Magnetic moments of Ag6Cr2MnF18 (P-3m1)

The starting structure is that of Li2MnF6 (P-3m1), with the Mn on one of its sites replaced by Cr, and Li replaced by Ag.

Method
VASP relaxed the atoms and the lattice in PBE+U, with PBE PAW potentials (F, Cr_pv, Mn_pv, Ag), a 520 eV cutoff, Gaussian smearing of 0.05 eV, U = 3.7 eV on Cr d, U = 3.9 eV on Mn d and 3×3×5 k-points along the computed cell's own vectors. r2SCAN was run once at that geometry, with no U, from the same starting spins. Its potential for Cr has the 3p shell in the core. The spins are collinear and spin–orbit coupling is left out, so no moment has an orbital part. An atom's moment is the part within a sphere round it, so the atoms' moments needn't add up to the cell's. In a test, such moments on V to Ni lay typically 0.2 to 0.4 μB from measured ordered moments. In a test, a search of spin orders like the one below ended with antiparallel spins for three in four known antiferromagnets, and with parallel ones for seven in eight ferromagnets.

Computing times, on virtual CPUs of a shared Intel Xeon server
Method | k-points | Work | Runs | Total CPU time
PBE+U (VASP) | 3×3×5 | 1 cell of 27 atoms, relaxed | 5 | 9.8 h
r2SCAN (VASP) | 3×3×5 | 1 cell of 27 atoms, fixed geometry | 1 | 2.9 h
A total includes any relaxation, mostly from another method's geometry, and further runs for band edges, spin states, other properties or references, whose cells and meshes can differ.

In a metal, r2SCAN tends to overstate moments. The PBE+U formation energy is against the pure elements, each relaxed by the same method but with no U on Cr or Mn. It includes the fitted corrections of Wang et al. (2021) that the Materials Project uses: −0.462 eV for each F, −1.999 eV for each Cr and −1.668 eV for each Mn. In a test on known compounds, such values lay typically 0.05 eV per atom from measured enthalpies, and over 0.18 in one case of ten. It doesn't show whether the crystal is stable against other compounds.

Structure
The crystal is trigonal, P-3m1 (No. 164), with a = 9.854 Å, c = 4.796 Å. These and the sites are of the conventional cell, and the computed one has 27 atoms.

Element | Site | Position | Spin moment in PBE+U (μB) | Spin moment in r2SCAN (μB)
F | 6i | 0.0912, 0.1825, 0.2101 | −0.02 | 0.00
F | 6i | 0.4758, 0.2379, 0.2139 | −0.07 | −0.05
F | 6i | 0.1448, 0.5724, 0.3264 | −0.02 | −0.01
Cr | 2d | 2/3, 1/3, 0.4560 | 2.88 | 2.73
Mn | 1a | 0, 0, 0 | 3.04 | 2.86
Ag | 6g | 0, 0.3567, 0 | −0.22 | −0.20

Results
Net spin moment of the 27-atom cell: PBE+U gives 7.00 μB, r2SCAN gives 7.00 μB
Formation energy: PBE+U gives −2.054 eV/atom
Volume: PBE+U gives 14.94 Å³ per atom

In PBE+U the state given has parallel spins, and no gap or one of under 0.1 eV. Its spins started with sizes of 4 μB on Cr and 5 μB on Mn. The crystal was first relaxed from a start with parallel spins, and two other patterns of signs were then tried at that geometry. The first state is the one given. The nearest other had antiparallel spins that don't cancel, with a net moment of 1.01 μB for this cell, and lay 21 meV per atom of Cr or Mn above it. An order that wasn't tried may lie lower. The relaxation kept the symmetry of the atoms and their starting spins. Any distortions of under 0.02 Å were then averaged out.